Relaxed structures: Tl3VSe4

Biaxial strain was applied to Tl3VSe4 in the (111) plane. Positive strain is tensile. The atoms and the rest of the lattice relaxed, so that the only stress is the imposed one.

Tl3VSe4 (I-43m), +1.5% biaxial strain in the (111) plane, relaxed in r2SCAN:
{"group": "R3m", "cell": {"a": 11.232, "c": 6.647}, "sites": [["Se", "3a", 0, 0, 0.6631], ["Se", "9b", 0.2222, 0.4444, 0.7836], ["Tl", "9b", 0.169, 0.338, 0.3269], ["V", "3a", 0, 0, 0.0055]]}

Tl3VSe4 (I-43m), +1.5% biaxial strain in the (111) plane, relaxed in PBEsol:
{"group": "R3m", "cell": {"a": 10.995, "c": 6.502}, "sites": [["Se", "3a", 0, 0, 0.6572], ["Se", "9b", 0.2201, 0.4402, 0.7856], ["Tl", "9b", 0.1691, 0.3382, 0.3266], ["V", "3a", 0, 0, 0.0062]]}

Tl3VSe4 (I-43m), +3% biaxial strain in the (111) plane, relaxed in r2SCAN:
{"group": "R3m", "cell": {"a": 11.398, "c": 6.544}, "sites": [["Se", "3a", 0, 0, 0.6631], ["Se", "9b", 0.2199, 0.11, 0.1208], ["Tl", "9b", 0.1707, 0.3415, 0.3214], ["V", "3a", 0, 0, 0.0103]]}

Tl3VSe4 (I-43m), +3% biaxial strain in the (111) plane, relaxed in PBEsol:
{"group": "R3m", "cell": {"a": 11.158, "c": 6.399}, "sites": [["Se", "3a", 0, 0, 0.6575], ["Se", "9b", 0.2212, 0.4424, 0.7894], ["Tl", "9b", 0.1708, 0.3416, 0.321], ["V", "3a", 0, 0, 0.0114]]}

Tl3VSe4 (I-43m), +4.5% biaxial strain in the (111) plane, relaxed in r2SCAN:
{"group": "R3m", "cell": {"a": 11.564, "c": 6.462}, "sites": [["Se", "3a", 0, 0, 0.6632], ["Se", "9b", 0.2176, 0.1088, 0.1239], ["Tl", "9b", 0.1721, 0.3442, 0.317], ["V", "3a", 0, 0, 0.0142]]}

Tl3VSe4 (I-43m), +4.5% biaxial strain in the (111) plane, relaxed in PBEsol:
{"group": "R3m", "cell": {"a": 11.32, "c": 6.321}, "sites": [["Se", "3a", 0, 0, 0.6577], ["Se", "9b", 0.2219, 0.111, 0.1256], ["Tl", "9b", 0.1722, 0.3443, 0.3167], ["V", "3a", 0, 0, 0.0155]]}

Tl3VSe4 (I-43m), +4.5% biaxial strain in the (111) plane, other dimensions held, relaxed in r2SCAN:
{"group": "R3m", "cell": {"a": 11.564, "c": 6.776}, "sites": [["Se", "3a", 0, 0, 0.6699], ["Se", "9b", 0.2166, 0.1083, 0.1161], ["Tl", "9b", 0.1695, 0.3389, 0.325], ["V", "3a", 0, 0, 0.0066]]}

Tl3VSe4 (I-43m), +4.5% biaxial strain in the (111) plane, other dimensions held, relaxed in PBEsol:
{"group": "R3m", "cell": {"a": 11.32, "c": 6.634}, "sites": [["Se", "3a", 0, 0, 0.6641], ["Se", "9b", 0.2206, 0.1103, 0.118], ["Tl", "9b", 0.1696, 0.3391, 0.325], ["V", "3a", 0, 0, 0.007]]}
